Ca6Sc2N2BiSb3 (C2)

This crystal was built from Ca3InNSb2 (Immm) by replacing In by Sc, then replacing 25% of the Sb by Bi in an ordered pattern.

Method
r2SCAN: meta-GGA DFT (VASP), gave the structure
HSE06: hybrid DFT (VASP), at the r2SCAN geometry
PBEsol: plane-wave DFT (VASP), relaxed for itself
PET-OMat-S: machine-learned potential, relaxed for itself

Computing times, on virtual CPUs of a shared Intel Xeon server
Method | k-points | One run
r2SCAN (VASP) | 5×5×5 | 7.6 min on 16 CPUs
PBEsol (VASP) | 5×5×5 | 2.4 min on 12 CPUs
HSE06 (VASP) | 3×3×3 | 35 min on 16 CPUs
PET-OMat-S | n/a | under 1 s on 1 CPU
One run is the wall time to compute the 14-atom cell from scratch, at fixed geometry with those k-points, plus any analysis of its bands, orbitals and charges, which differs between methods.

Spin-orbit coupling is left out of the properties listed below, though the crystal holds Bi and Sb. The density of states is a broadened average over interpolated bands, and can be 20% or more from the value at the Fermi level itself.

Structure
Monoclinic, C2 (No. 5), with a = 6.547 Å, b = 16.071 Å, c = 6.547 Å, β = 92.6°
N 2b (0, 0.2496, 1/2), 2a (0, 0.7495, 0)
Ca 4c (0.251, 0.2495, 0.250), 2b (0, 0.0914, 1/2), 2a (0, 0.5889, 0), 2b (0, 0.4104, 1/2), 2a (0, 0.9105, 0)
Sc 4c (0.251, 0.7494, 0.248)
Bi 2b (0, 0.8896, 1/2)
Sb 2a (0, 0.3864, 0), 2b (0, 0.6128, 1/2), 2a (0, 0.1129, 0)

Stability
At 0 K, PET-OMat-S finds it unstable, with imaginary vibration at the zone centre (down to 104i cm⁻¹).

Properties
Property | r2SCAN | HSE06 | PBEsol | PET-OMat-S
Band gap (eV) | 0.13 | 0.41 | 0.00 | n/a
Formation energy (eV/atom) | −1.352 | n/a | −1.212 | −1.145
Volume per atom (Å³) | 24.58 | n/a | 23.81 | 24.77
Density of states within 0.4 eV of E_F (states/eV per atom) | n/a | n/a | 0.08 | n/a

GAM in the program VASP disagrees on the formation energy, giving −0.665 eV/atom.